Orthorhombic Cu6SnGa from first principles

This crystal was modelled from Cu6SnSi (Pmm2; itself made from Cu6SnGe by substitution) by replacing Si by Ga.

PBEsol: plane-wave DFT (VASP), gave the structure
PET-MAD-S 1.6: machine-learned potential, relaxed for itself

Computing times, on virtual CPUs of a shared server
Method | k-points | One run
PBEsol (VASP) | 9×7×8 | 3.3 min on 2 CPUs
r2SCAN (VASP) | 9×7×8 | 4.7 min on 8 CPUs
PET-MAD-S 1.6 | n/a | under 1 s on 1 CPU
One run is the wall time to compute the 8-atom cell from scratch, at fixed geometry with those k-points, plus any analysis of its bands, orbitals and charges, which differs between methods.

The density of states is a broadened average over interpolated bands, and can be 20% or more from the value at the Fermi level itself.

The crystal is orthorhombic (Pmm2). Its primitive cell in POSCAR format:
Cu6SnGa
1.0
0 4.2407 0
5.3389 0 0
0 0 -4.5769
Ga Cu Sn
1 6 1
Direct
0.5 0.5 0.6634
0.5 0.7372 0.158
0 0.2629 0.8332
0 0.7371 0.8332
0.5 0.2628 0.158
0 0.5 0.3319
0.5 0 0.6921
0 0 0.3303

Formation energy (eV/atom): PBEsol gives −0.063, PET-MAD-S 1.6 gives −0.035
Volume per atom (Å³): PBEsol gives 12.95, PET-MAD-S 1.6 gives 13.08
Bulk modulus (GPa): PET-MAD-S 1.6 gives 118
Density of states at E_F (states/eV per atom): PBEsol gives 0.28

It has no band gap in PBEsol. Local-orbital optB88-vdW in the program CP2K disagrees on the volume per atom, giving 14.20 Å³.

At 0 K, PET-MAD-S 1.6 finds no imaginary vibration in a supercell of 64 atoms.